Computed properties of Mn5HgSe3Te3 (P3m1)

Mn5HgSe3Te3 was modelled from Cd5HgSe3Te3 (P3m1; itself made from CdTe by substitution) by replacing Cd by Mn.

Method
We optimised the atoms and lattice with plane-wave PBEsol in VASP, keeping the symmetry. We then ran r2SCAN (VASP) on the result. For comparison we relaxed it with the machine-learned potential SevenNet-l3i5.

Computing times, on virtual CPUs of a shared Intel Xeon server
Method | k-points | One run
PBEsol (VASP) | 8×8×2 | 5.6 min on 16 CPUs
r2SCAN (VASP) | 8×8×2 | 13 min on 16 CPUs
TM (VASP) | 8×8×2 | 29 min on 12 CPUs
HSE06 (VASP) | 8×8×2 | 62 min on 16 CPUs
SevenNet-l3i5 | n/a | under 1 s on 1 CPU
One run is the wall time to compute the 12-atom cell from scratch, at fixed geometry with those k-points, plus any analysis of its bands, orbitals and charges, which differs between methods. HSE06 (VASP) takes its exact exchange from every second k-point along each axis.

The formation energy's elemental references include antiferromagnetic fcc Mn. The spins were started parallel, and another order may lie lower.

Structure
data_Mn5HgSe3Te3
_symmetry_space_group_name_H-M 'P3m1'
_symmetry_Int_Tables_number 156
_cell_length_a 4.304
_cell_length_b 4.304
_cell_length_c 21.036
_cell_angle_alpha 90
_cell_angle_beta 90
_cell_angle_gamma 120
loop_
_atom_site_label
_atom_site_fract_x
_atom_site_fract_y
_atom_site_fract_z
Se1 0.3333 0.6667 0.132
Se2 0.3333 0.6667 0.4602
Se3 0.6667 0.3333 0.6103
Mn1 0.3333 0.6667 0.013
Mn2 0.6667 0.3333 0.1622
Mn3 0.3333 0.6667 0.3414
Mn4 0.6667 0.3333 0.4915
Mn5 0.6667 0.3333 0.8366
Te1 0.6667 0.3333 0.2926
Te2 0.3333 0.6667 0.7897
Te3 0.6667 0.3333 0.9645
Hg1 0.3333 0.6667 0.656

Properties
Property | Method and value
Formation energy (eV/atom) | PBEsol gives −0.025, SevenNet-l3i5 gives −0.218
Spin moment per atom (μB) | PBEsol gives 2.05, r2SCAN gives 2.08
Volume per atom (Å³) | PBEsol gives 28.12, SevenNet-l3i5 gives 29.83
Bulk modulus (GPa) | SevenNet-l3i5 gives 39

It has no band gap in PBEsol, and the states at the Fermi level are mainly Mn d.

Stability
At 0 K, SevenNet-l3i5 finds no imaginary vibration in a supercell of 48 atoms.